Crystal record: Au2InGa4 (C2/m)

This crystal was derived from Ag2InGa4 (C2/m) by replacing Ag by Au.

We optimised the atoms and lattice with plane-wave PBEsol in GPAW, keeping the symmetry. For comparison we relaxed it with the machine-learned potential PET-MAD-S 1.6.

Computing times, on virtual CPUs of a shared AMD EPYC server
Method | k-points | One run
PBEsol (GPAW) | 8×8×7 | 5.9 min on 2 CPUs
r2SCAN (VASP) | 8×8×7 | not given
PET-MAD-S 1.6 | n/a | under 1 s on 1 CPU
One run is the wall time to compute the 7-atom cell from scratch, at fixed geometry with those k-points, plus any analysis of its bands, orbitals and charges, which differs between methods.

The cell's proportions changed by 24% as it relaxed. The density of states is a broadened average over interpolated bands, and can be 20% or more from the value at the Fermi level itself.

Method | Formation energy (eV/atom) | Volume per atom (Å³) | Density of states at E_F (states/eV per atom)
PBEsol | −0.082 | 19.48 | 0.33
PET-MAD-S 1.6 | −0.039 | 19.57 | n/a

It has no band gap in PBEsol.

At 0 K, PET-MAD-S 1.6 finds almost no stiffness against one strain.

The crystal is monoclinic (C2/m). Its primitive cell in extended XYZ format, in Å:
7
Lattice="4.5534 -2.6197 -0.3925 4.5534 2.6197 -0.3925 -2.5395 0 5.9345" pbc="T T T"
Ga 4.33 -1.312 3.491
Ga 2.237 1.312 1.658
Ga 2.237 -1.312 1.658
Ga 4.33 1.312 3.491
Au 2.064 0 4.1
Au 4.503 0 1.049
In 0 0 0